Relaxed structures: Ba4Te3Se

In Ba4Te3Se, every Ba atom was replaced by Ca, Sr or Pb. Each began in the structure of Ba4Te3Se, and the atoms and the lattice relaxed within its symmetry.

Pb4Te3Se (Pm-3m), held on the lattice of Ba4Te3Se, relaxed in PBEsol (Quantum ESPRESSO):
{"group": "Pm-3m", "cell": {"a": 6.863}, "sites": [["Pb", "1a", 0, 0, 0], ["Pb", "3c", 0, 0.5, 0.5], ["Se", "1b", 0.5, 0.5, 0.5], ["Te", "3d", 0, 0, 0.5]]}
